Orthorhombic Ta2ReMn from first principles

This crystal was built from Ta2WMn (Pmma) by replacing W by Re.

The geometry is from r2SCAN (our DFT code, 500 eV cutoff) under symmetry constraints. Values from the hybrid HSE06 (our DFT code) and PBEsol (our DFT code) follow a separate relaxation.

Computing times, on virtual CPUs of a shared AMD EPYC server
Method | k-points | One run
r2SCAN (our DFT code) | 8×11×4 | 48 s on 1 CPU
PBEsol (our DFT code) | 8×11×4 | 48 s on 1 CPU
TPSS (VASP) | 8×11×4 | not given
HSE06 (our DFT code) | 7×9×3 | 34 s on 4 CPUs
One run is the wall time to compute the 8-atom cell from scratch, at fixed geometry with those k-points, plus any analysis of its bands, orbitals and charges, which differs between methods.

The properties listed below are for a state with no moment on Mn. The formation energy's elemental references include antiferromagnetic fcc Mn. HSE06 tends to make a metal's bands too wide and its moments too large, so a GGA is often nearer to measurement. The density of states is a broadened average over interpolated bands, and can be 20% or more from the value at the Fermi level itself.

data_Ta2ReMn
_symmetry_space_group_name_H-M 'Pmma'
_symmetry_Int_Tables_number 51
_cell_length_a 4.434
_cell_length_b 3.128
_cell_length_c 8.788
_cell_angle_alpha 90
_cell_angle_beta 90
_cell_angle_gamma 90
loop_
_atom_site_label
_atom_site_fract_x
_atom_site_fract_y
_atom_site_fract_z
Mn1 0.25 0.5 0.1218
Ta1 0.75 0 0.1179
Ta2 0.25 0 0.3687
Re1 0.25 0.5 0.6285

Formation energy (eV/atom): r2SCAN gives −0.299, HSE06 gives −0.110, PBEsol gives −0.315
Volume per atom (Å³): r2SCAN gives 15.23, HSE06 gives 15.23, PBEsol gives 14.98
Bulk modulus (GPa): r2SCAN gives 273, HSE06 gives 277, PBEsol gives 278
Density of states within 0.4 eV of E_F (states/eV per atom): r2SCAN gives 0.28, HSE06 gives 0.20, PBEsol gives 0.38
Shear modulus (GPa): r2SCAN gives 145, HSE06 gives 159, PBEsol gives 134
Debye temperature from elasticity (K): r2SCAN gives 398, HSE06 gives 415, PBEsol gives 382

It has no band gap in r2SCAN. It has none in HSE06 either.

At 0 K, PBEsol finds no imaginary vibration at the zone centre.